Orthorhombic Sr2PbGeO4 from first principles

Sr2PbGeO4 was derived from SrSnO2 (Pmmn) by replacing Sn by Ge, then replacing 50% of the Ge by Pb in an ordered pattern.

Our DFT code relaxed the cell in r2SCAN, with our DFT code's soft PAW datasets, plane waves to 500 eV, Gaussian smearing of 0.02 eV. That geometry also served for the hybrid HSE06 (VASP). A copy was also relaxed with PBEsol (our DFT code).

Computing times, on virtual CPUs of a shared Intel Xeon server
Method | k-points | One run
r2SCAN (our DFT code) | 7×4×4 | 4.5 min on 1 CPU
PBEsol (our DFT code) | 7×4×4 | 2 min on 1 CPU
TASK (GPAW) | 7×4×4 | not given
LC-ωPBE (our DFT code) | 4×3×2 | 4.9 min on 1 CPU
HSE06 (VASP) | 4×3×2 | not given
One run is the wall time to compute the 8-atom cell from scratch, at fixed geometry with those k-points, plus any analysis of its bands, orbitals and charges, which differs between methods.

Spin-orbit coupling is left out of the properties listed below, though the crystal holds Pb.

{"space_group": "Pmm2 (No. 25)", "abc_angstrom": [3.758, 6.056, 7.228], "angles": [90, 90, 90], "sites": [["O", "2g", 0, 0.2395, 0.8282], ["O", "2h", 0.5, 0.2724, 0.1919], ["Sr", "1a", 0, 0, 0.1122], ["Sr", "1d", 0.5, 0.5, 0.8813], ["Pb", "1a", 0, 0, 0.6211], ["Ge", "1d", 0.5, 0.5, 0.3453]]}

Band gap (eV): r2SCAN gives 1.32, HSE06 gives 1.86, PBEsol gives 1.09
Formation energy (eV/atom): r2SCAN gives −2.130, PBEsol gives −1.990
Volume per atom (Å³): r2SCAN gives 20.56, PBEsol gives 19.98
Mean static permittivity: r2SCAN gives 8.2
Harmonic-mean electron mass (m_e): r2SCAN gives 0.922

In r2SCAN the gap is nearly direct; the valence edge is mainly O p and Ge p; the conduction edge is mainly Pb p and O p. LC-ωPBE typically makes a semiconductor's gap 4.5 eV too wide. The hybrid LC-ωPBE in our DFT code disagrees on the band gap, giving 6.55 eV. The machine-learned potential MACE-MPA-0 disagrees on the volume per atom, giving 22.16 Å³.

At 0 K, r2SCAN finds no imaginary vibration at the zone centre, though PBEsol finds almost no stiffness against one strain.